Relaxed structures: In4TeSeS2

In In4TeSeS2, every In atom was replaced by Al or Ga. Each began in the structure of In4TeSeS2, and the atoms and the lattice relaxed within its symmetry.

In4TeSeS2 (P3m1), relaxed in PBEsol+D3(BJ) (GPAW):
{"group": "P3m1", "cell": {"a": 3.95, "c": 16.001}, "sites": [["In", "1b", "1/3", "2/3", 0.4099], ["In", "1b", "1/3", "2/3", 0.5821], ["In", "1c", "2/3", "1/3", 0.0931], ["In", "1c", "2/3", "1/3", 0.9226], ["S", "1c", "2/3", "1/3", 0.3409], ["S", "1c", "2/3", "1/3", 0.6519], ["Se", "1a", 0, 0, 0.1738], ["Te", "1a", 0, 0, 0.8256]]}

In4TeSeS2 (P3m1), relaxed in LDA (SIESTA):
{"group": "P3m1", "cell": {"a": 3.995, "c": 15.96}, "sites": [["In", "1b", "1/3", "2/3", 0.4087], ["In", "1b", "1/3", "2/3", 0.5817], ["In", "1c", "2/3", "1/3", 0.0942], ["In", "1c", "2/3", "1/3", 0.9228], ["S", "1c", "2/3", "1/3", 0.3395], ["S", "1c", "2/3", "1/3", 0.6519], ["Se", "1a", 0, 0, 0.1749], ["Te", "1a", 0, 0, 0.8263]]}

Ga4TeSeS2 (P3m1), relaxed in PBE+D3(BJ) (VASP):
{"group": "P3m1", "cell": {"a": 3.766, "c": 15.712}, "sites": [["Ga", "1b", "1/3", "2/3", 0.4179], ["Ga", "1b", "1/3", "2/3", 0.5741], ["Ga", "1c", "2/3", "1/3", 0.085], ["Ga", "1c", "2/3", "1/3", 0.9303], ["S", "1c", "2/3", "1/3", 0.3543], ["S", "1c", "2/3", "1/3", 0.6383], ["Se", "1a", 0, 0, 0.1603], ["Te", "1a", 0, 0, 0.8396]]}

Ga4TeSeS2 (P3m1), relaxed in PBEsol+D3(BJ) (GPAW):
{"group": "P3m1", "cell": {"a": 3.721, "c": 15.298}, "sites": [["Ga", "1b", "1/3", "2/3", 0.4166], ["Ga", "1b", "1/3", "2/3", 0.5756], ["Ga", "1c", "2/3", "1/3", 0.0864], ["Ga", "1c", "2/3", "1/3", 0.9287], ["S", "1c", "2/3", "1/3", 0.3501], ["S", "1c", "2/3", "1/3", 0.6428], ["Se", "1a", 0, 0, 0.1641], ["Te", "1a", 0, 0, 0.8357]]}

Ga4TeSeS2 (P3m1), relaxed in LDA (SIESTA):
{"group": "P3m1", "cell": {"a": 3.732, "c": 15.342}, "sites": [["Ga", "1b", "1/3", "2/3", 0.4164], ["Ga", "1b", "1/3", "2/3", 0.5739], ["Ga", "1c", "2/3", "1/3", 0.0866], ["Ga", "1c", "2/3", "1/3", 0.9305], ["S", "1c", "2/3", "1/3", 0.3505], ["S", "1c", "2/3", "1/3", 0.6404], ["Se", "1a", 0, 0, 0.1637], ["Te", "1a", 0, 0, 0.838]]}
